Relaxed structures: Sn4SiGe3

Shear strain was applied to Sn4SiGe3 between [001] and [100]. The strain is the decrease of the right angle between them, in hundredths of a radian. Indices refer to the conventional cell of the ordered crystal (Pmm2). On the tetragonal axes of the simpler crystal in which Ge and Sn aren't told apart, [001] is of the type <001> and [100] is of the type <100>. Only the atoms relaxed in the strained cells.

Sn4SiGe3 (Pmm2), relaxed in LDA (VASP):
{"group": "Pmm2", "cell": {"a": 4.251, "b": 4.279, "c": 12.166}, "sites": [["Ge", "1a", 0, 0, 0.0278], ["Ge", "1b", 0, 0.5, 0.3453], ["Ge", "1c", 0.5, 0, 0.1383], ["Si", "1d", 0.5, 0.5, 0.2415], ["Sn", "1a", 0, 0, 0.4713], ["Sn", "1b", 0, 0.5, 0.9023], ["Sn", "1c", 0.5, 0, 0.616], ["Sn", "1d", 0.5, 0.5, 0.7576]]}

Sn4SiGe3 (Pmm2), relaxed in HSE06 (our DFT code):
{"group": "Pmm2", "cell": {"a": 4.29, "b": 4.301, "c": 12.252}, "sites": [["Ge", "1a", 0, 0, 0.0263], ["Ge", "1b", 0, 0.5, 0.347], ["Ge", "1c", 0.5, 0, 0.1371], ["Si", "1d", 0.5, 0.5, 0.2421], ["Sn", "1a", 0, 0, 0.4731], ["Sn", "1b", 0, 0.5, 0.9007], ["Sn", "1c", 0.5, 0, 0.6161], ["Sn", "1d", 0.5, 0.5, 0.7576]]}

Sn4SiGe3 (Pmm2), relaxed in HSEsol (our DFT code):
{"group": "Pmm2", "cell": {"a": 4.251, "b": 4.262, "c": 12.122}, "sites": [["Ge", "1a", 0, 0, 0.0265], ["Ge", "1b", 0, 0.5, 0.3469], ["Ge", "1c", 0.5, 0, 0.1371], ["Si", "1d", 0.5, 0.5, 0.242], ["Sn", "1a", 0, 0, 0.4729], ["Sn", "1b", 0, 0.5, 0.9009], ["Sn", "1c", 0.5, 0, 0.616], ["Sn", "1d", 0.5, 0.5, 0.7577]]}

Sn4SiGe3 (Pmm2), relaxed in rev-vdW-DF2 (CP2K):
{"group": "Pmm2", "cell": {"a": 4.352, "b": 4.386, "c": 12.489}, "sites": [["Ge", "1a", 0, 0, 0.0276], ["Ge", "1b", 0, 0.5, 0.3454], ["Ge", "1c", 0.5, 0, 0.1386], ["Si", "1d", 0.5, 0.5, 0.2416], ["Sn", "1a", 0, 0, 0.4716], ["Sn", "1b", 0, 0.5, 0.902], ["Sn", "1c", 0.5, 0, 0.616], ["Sn", "1d", 0.5, 0.5, 0.7572]]}

Sn4SiGe3 (Pmm2), +2.25% shear strain between [001] and [100], relaxed in r2SCAN (our DFT code):
{"group": "Pm", "cell": {"a": 4.291, "b": 4.3, "c": 12.276, "beta": 91.29}, "sites": [["Ge", "1a", 0.4992, 0, 0.1374], ["Ge", "1a", 0.9954, 0, 0.0271], ["Ge", "1b", 0.0048, 0.5, 0.3461], ["Si", "1b", 0.5015, 0.5, 0.2418], ["Sn", "1a", 0.0007, 0, 0.4721], ["Sn", "1a", 0.5067, 0, 0.6159], ["Sn", "1b", 0.4929, 0.5, 0.7578], ["Sn", "1b", 0.9989, 0.5, 0.9017]]}

Sn4SiGe3 (Pmm2), +2.25% shear strain between [001] and [100], relaxed in PBEsol (our DFT code):
{"group": "Pm", "cell": {"a": 4.265, "b": 4.305, "c": 12.242, "beta": 91.29}, "sites": [["Ge", "1a", 0.4991, 0, 0.1386], ["Ge", "1a", 0.9948, 0, 0.0281], ["Ge", "1b", 0.0056, 0.5, 0.345], ["Si", "1b", 0.5017, 0.5, 0.2413], ["Sn", "1a", 0.5065, 0, 0.616], ["Sn", "1a", 0, 0, 0.4706], ["Sn", "1b", 0.4929, 0.5, 0.7574], ["Sn", "1b", 0.9994, 0.5, 0.903]]}

Sn4SiGe3 (Pmm2), +2.25% shear strain between [001] and [100], relaxed in LDA (VASP):
{"group": "Pm", "cell": {"a": 4.249, "b": 4.281, "c": 12.168, "beta": 91.29}, "sites": [["Ge", "1a", 0.4993, 0, 0.1383], ["Ge", "1a", 0.9949, 0, 0.0277], ["Ge", "1b", 0.0055, 0.5, 0.3454], ["Si", "1b", 0.5016, 0.5, 0.2415], ["Sn", "1a", 0.5061, 0, 0.6161], ["Sn", "1a", 0.9996, 0, 0.4713], ["Sn", "1b", 0.4933, 0.5, 0.7575], ["Sn", "1b", 0.9997, 0.5, 0.9024]]}

Sn4SiGe3 (Pmm2), +2.25% shear strain between [001] and [100], relaxed in HSE06 (our DFT code):
{"group": "Pm", "cell": {"a": 4.29, "b": 4.301, "c": 12.253, "beta": 91.29}, "sites": [["Ge", "1a", 0.4992, 0, 0.1371], ["Ge", "1a", 0.9955, 0, 0.0263], ["Ge", "1b", 0.0047, 0.5, 0.3471], ["Si", "1b", 0.5015, 0.5, 0.2421], ["Sn", "1a", 0.001, 0, 0.473], ["Sn", "1a", 0.5067, 0, 0.6161], ["Sn", "1b", 0.4928, 0.5, 0.7576], ["Sn", "1b", 0.9986, 0.5, 0.9008]]}

Sn4SiGe3 (Pmm2), +2.25% shear strain between [001] and [100], relaxed in HSEsol (our DFT code):
{"group": "Pm", "cell": {"a": 4.252, "b": 4.262, "c": 12.123, "beta": 91.29}, "sites": [["Ge", "1a", 0.4992, 0, 0.1371], ["Ge", "1a", 0.9953, 0, 0.0265], ["Ge", "1b", 0.0052, 0.5, 0.3469], ["Si", "1b", 0.5018, 0.5, 0.242], ["Sn", "1a", 0.0009, 0, 0.4729], ["Sn", "1a", 0.5068, 0, 0.6161], ["Sn", "1b", 0.4924, 0.5, 0.7576], ["Sn", "1b", 0.9983, 0.5, 0.9009]]}

Sn4SiGe3 (Pmm2), +2.25% shear strain between [001] and [100], relaxed in rev-vdW-DF2 (CP2K):
{"group": "Pm", "cell": {"a": 4.351, "b": 4.388, "c": 12.491, "beta": 91.29}, "sites": [["Ge", "1a", 0.4988, 0, 0.1386], ["Ge", "1a", 0.995, 0, 0.0276], ["Ge", "1b", 0.005, 0.5, 0.3454], ["Si", "1b", 0.5016, 0.5, 0.2416], ["Sn", "1a", 0.0003, 0, 0.4715], ["Sn", "1a", 0.506, 0, 0.6161], ["Sn", "1b", 0.4938, 0.5, 0.7572], ["Sn", "1b", 0.9996, 0.5, 0.902]]}

Sn4SiGe3 (Pmm2), +4.5% shear strain between [001] and [100], relaxed in r2SCAN (our DFT code):
{"group": "Pm", "cell": {"a": 4.292, "b": 4.3, "c": 12.279, "beta": 92.58}, "sites": [["Ge", "1a", 0.4982, 0, 0.1375], ["Ge", "1a", 0.9906, 0, 0.0271], ["Ge", "1b", 0.0097, 0.5, 0.3461], ["Si", "1b", 0.5031, 0.5, 0.2418], ["Sn", "1a", 0.0012, 0, 0.472], ["Sn", "1a", 0.5132, 0, 0.6161], ["Sn", "1b", 0.486, 0.5, 0.7576], ["Sn", "1b", 0.998, 0.5, 0.9018]]}

Sn4SiGe3 (Pmm2), +4.5% shear strain between [001] and [100], relaxed in PBEsol (our DFT code):
{"group": "Pm", "cell": {"a": 4.265, "b": 4.305, "c": 12.244, "beta": 92.58}, "sites": [["Ge", "1a", 0.4985, 0, 0.1385], ["Ge", "1a", 0.9897, 0, 0.028], ["Ge", "1b", 0.0111, 0.5, 0.3451], ["Si", "1b", 0.5033, 0.5, 0.2413], ["Sn", "1a", 0.0009, 0, 0.4706], ["Sn", "1a", 0.5138, 0, 0.6163], ["Sn", "1b", 0.4848, 0.5, 0.7573], ["Sn", "1b", 0.9978, 0.5, 0.903]]}

Sn4SiGe3 (Pmm2), +4.5% shear strain between [001] and [100], relaxed in LDA (VASP):
{"group": "Pm", "cell": {"a": 4.25, "b": 4.281, "c": 12.17, "beta": 92.58}, "sites": [["Ge", "1a", 0.4983, 0, 0.1382], ["Ge", "1a", 0.9895, 0, 0.0276], ["Ge", "1b", 0.0112, 0.5, 0.3455], ["Si", "1b", 0.5034, 0.5, 0.2415], ["Sn", "1a", 0.5128, 0, 0.6162], ["Sn", "1a", 0.9999, 0, 0.4713], ["Sn", "1b", 0.486, 0.5, 0.7573], ["Sn", "1b", 0.9989, 0.5, 0.9023]]}

Sn4SiGe3 (Pmm2), +4.5% shear strain between [001] and [100], relaxed in HSE06 (our DFT code):
{"group": "Pm", "cell": {"a": 4.291, "b": 4.301, "c": 12.255, "beta": 92.58}, "sites": [["Ge", "1a", 0.4983, 0, 0.1372], ["Ge", "1a", 0.9908, 0, 0.0262], ["Ge", "1b", 0.0094, 0.5, 0.3471], ["Si", "1b", 0.5029, 0.5, 0.2421], ["Sn", "1a", 0.0018, 0, 0.4729], ["Sn", "1a", 0.5135, 0, 0.6164], ["Sn", "1b", 0.4858, 0.5, 0.7573], ["Sn", "1b", 0.9975, 0.5, 0.9008]]}

Sn4SiGe3 (Pmm2), +4.5% shear strain between [001] and [100], relaxed in HSEsol (our DFT code):
{"group": "Pm", "cell": {"a": 4.253, "b": 4.262, "c": 12.125, "beta": 92.58}, "sites": [["Ge", "1a", 0.4984, 0, 0.1372], ["Ge", "1a", 0.9904, 0, 0.0264], ["Ge", "1b", 0.0104, 0.5, 0.3469], ["Si", "1b", 0.5034, 0.5, 0.242], ["Sn", "1a", 0.0017, 0, 0.4728], ["Sn", "1a", 0.5137, 0, 0.6163], ["Sn", "1b", 0.4849, 0.5, 0.7574], ["Sn", "1b", 0.997, 0.5, 0.901]]}

Sn4SiGe3 (Pmm2), +4.5% shear strain between [001] and [100], relaxed in rev-vdW-DF2 (CP2K):
{"group": "Pm", "cell": {"a": 4.352, "b": 4.388, "c": 12.494, "beta": 92.58}, "sites": [["Ge", "1a", 0.4977, 0, 0.1386], ["Ge", "1a", 0.99, 0, 0.0275], ["Ge", "1b", 0.0099, 0.5, 0.3455], ["Si", "1b", 0.503, 0.5, 0.2416], ["Sn", "1a", 0.0006, 0, 0.4715], ["Sn", "1a", 0.5121, 0, 0.6163], ["Sn", "1b", 0.4876, 0.5, 0.757], ["Sn", "1b", 0.9991, 0.5, 0.902]]}

Sn4SiGe3 (Pmm2), +6.75% shear strain between [001] and [100], relaxed in r2SCAN (our DFT code):
{"group": "Pm", "cell": {"a": 4.293, "b": 4.3, "c": 12.283, "beta": 93.87}, "sites": [["Ge", "1a", 0.4973, 0, 0.1376], ["Ge", "1a", 0.9859, 0, 0.027], ["Ge", "1b", 0.0146, 0.5, 0.3462], ["Si", "1b", 0.5046, 0.5, 0.2417], ["Sn", "1a", 0.0028, 0, 0.472], ["Sn", "1a", 0.5208, 0, 0.6166], ["Sn", "1b", 0.478, 0.5, 0.7572], ["Sn", "1b", 0.996, 0.5, 0.9018]]}

Sn4SiGe3 (Pmm2), +6.75% shear strain between [001] and [100], relaxed in PBEsol (our DFT code):
{"group": "Pm", "cell": {"a": 4.267, "b": 4.305, "c": 12.248, "beta": 93.87}, "sites": [["Ge", "1a", 0.4975, 0, 0.1386], ["Ge", "1a", 0.9842, 0, 0.0279], ["Ge", "1b", 0.0167, 0.5, 0.3452], ["Si", "1b", 0.5048, 0.5, 0.2412], ["Sn", "1a", 0.0016, 0, 0.4706], ["Sn", "1a", 0.5212, 0, 0.6166], ["Sn", "1b", 0.4772, 0.5, 0.7568], ["Sn", "1b", 0.9968, 0.5, 0.903]]}

Sn4SiGe3 (Pmm2), +6.75% shear strain between [001] and [100], relaxed in LDA (VASP):
{"group": "Pm", "cell": {"a": 4.252, "b": 4.281, "c": 12.174, "beta": 93.87}, "sites": [["Ge", "1a", 0.4975, 0, 0.1383], ["Ge", "1a", 0.9842, 0, 0.0275], ["Ge", "1b", 0.0168, 0.5, 0.3456], ["Si", "1b", 0.5049, 0.5, 0.2415], ["Sn", "1a", 0.0007, 0, 0.4712], ["Sn", "1a", 0.5202, 0, 0.6166], ["Sn", "1b", 0.4781, 0.5, 0.7569], ["Sn", "1b", 0.9977, 0.5, 0.9024]]}

Sn4SiGe3 (Pmm2), +6.75% shear strain between [001] and [100], relaxed in HSE06 (our DFT code):
{"group": "Pm", "cell": {"a": 4.292, "b": 4.301, "c": 12.259, "beta": 93.87}, "sites": [["Ge", "1a", 0.4976, 0, 0.1373], ["Ge", "1a", 0.9861, 0, 0.0262], ["Ge", "1b", 0.0142, 0.5, 0.3471], ["Si", "1b", 0.5042, 0.5, 0.2419], ["Sn", "1a", 0.0025, 0, 0.4727], ["Sn", "1a", 0.5203, 0, 0.6168], ["Sn", "1b", 0.4787, 0.5, 0.7569], ["Sn", "1b", 0.9965, 0.5, 0.901]]}

Sn4SiGe3 (Pmm2), +6.75% shear strain between [001] and [100], relaxed in HSEsol (our DFT code):
{"group": "Pm", "cell": {"a": 4.254, "b": 4.262, "c": 12.129, "beta": 93.87}, "sites": [["Ge", "1a", 0.4977, 0, 0.1373], ["Ge", "1a", 0.9856, 0, 0.0264], ["Ge", "1b", 0.0154, 0.5, 0.347], ["Si", "1b", 0.5047, 0.5, 0.2419], ["Sn", "1a", 0.0028, 0, 0.4727], ["Sn", "1a", 0.521, 0, 0.6168], ["Sn", "1b", 0.4774, 0.5, 0.757], ["Sn", "1b", 0.9956, 0.5, 0.9011]]}

Sn4SiGe3 (Pmm2), +6.75% shear strain between [001] and [100], relaxed in rev-vdW-DF2 (CP2K):
{"group": "Pm", "cell": {"a": 4.353, "b": 4.388, "c": 12.498, "beta": 93.87}, "sites": [["Ge", "1a", 0.4967, 0, 0.1387], ["Ge", "1a", 0.9849, 0, 0.0274], ["Ge", "1b", 0.0149, 0.5, 0.3456], ["Si", "1b", 0.5043, 0.5, 0.2415], ["Sn", "1a", 0.0012, 0, 0.4714], ["Sn", "1a", 0.5188, 0, 0.6166], ["Sn", "1b", 0.4808, 0.5, 0.7567], ["Sn", "1b", 0.9984, 0.5, 0.9022]]}
